Relaxed structures: LaAgSTe

In LaAgSTe, every S atom was replaced by O or Se. Each began in the structure of LaAgSTe, and the atoms and the lattice relaxed within its symmetry.

LaAgSTe (P21/c), relaxed in PBEsol+D3(BJ) (SIESTA):
{"group": "P2_1/c", "cell": {"a": 6.538, "b": 7.646, "c": 7.55, "beta": 94.24}, "sites": [["Ag", "4e", 0.0546, 0.1864, 0.5217], ["La", "4e", 0.3469, 0.5316, 0.7243], ["S", "4e", 0.4286, 0.2294, 0.4977], ["Te", "4e", 0.1512, 0.5771, 0.2893]]}

LaAgSeTe (P21/c), relaxed in PBEsol+D3(BJ) (SIESTA):
{"group": "P2_1/c", "cell": {"a": 6.606, "b": 7.782, "c": 7.74, "beta": 94.19}, "sites": [["Ag", "4e", 0.0368, 0.1856, 0.5233], ["La", "4e", 0.3337, 0.5338, 0.7162], ["Se", "4e", 0.4266, 0.2251, 0.4992], ["Te", "4e", 0.1513, 0.5753, 0.2859]]}

LaAgSeTe (P21/c), held on the lattice of LaAgSTe, relaxed in PBE (VASP):
{"group": "P2_1/c", "cell": {"a": 6.715, "b": 7.878, "c": 7.791, "beta": 95.02}, "sites": [["Ag", "4e", 0.0442, 0.1805, 0.528], ["La", "4e", 0.3369, 0.533, 0.7158], ["Se", "4e", 0.4269, 0.2263, 0.4975], ["Te", "4e", 0.1445, 0.5834, 0.2872]]}

LaAgSeTe (P21/c), held on the lattice of LaAgSTe, relaxed in PBEsol (GPAW):
{"group": "P2_1/c", "cell": {"a": 6.572, "b": 7.767, "c": 7.632, "beta": 94.98}, "sites": [["Ag", "4e", 0.0386, 0.181, 0.5294], ["La", "4e", 0.3352, 0.5332, 0.7143], ["Se", "4e", 0.4234, 0.2248, 0.4978], ["Te", "4e", 0.1496, 0.5805, 0.2863]]}

LaAgSeTe (P21/c), held on the lattice of LaAgSTe, relaxed in PBEsol+D3(BJ) (SIESTA):
{"group": "P2_1/c", "cell": {"a": 6.537, "b": 7.647, "c": 7.551, "beta": 94.24}, "sites": [["Ag", "4e", 0.0332, 0.1914, 0.522], ["La", "4e", 0.3293, 0.5353, 0.7148], ["Se", "4e", 0.4256, 0.2237, 0.4996], ["Te", "4e", 0.1576, 0.5681, 0.2855]]}
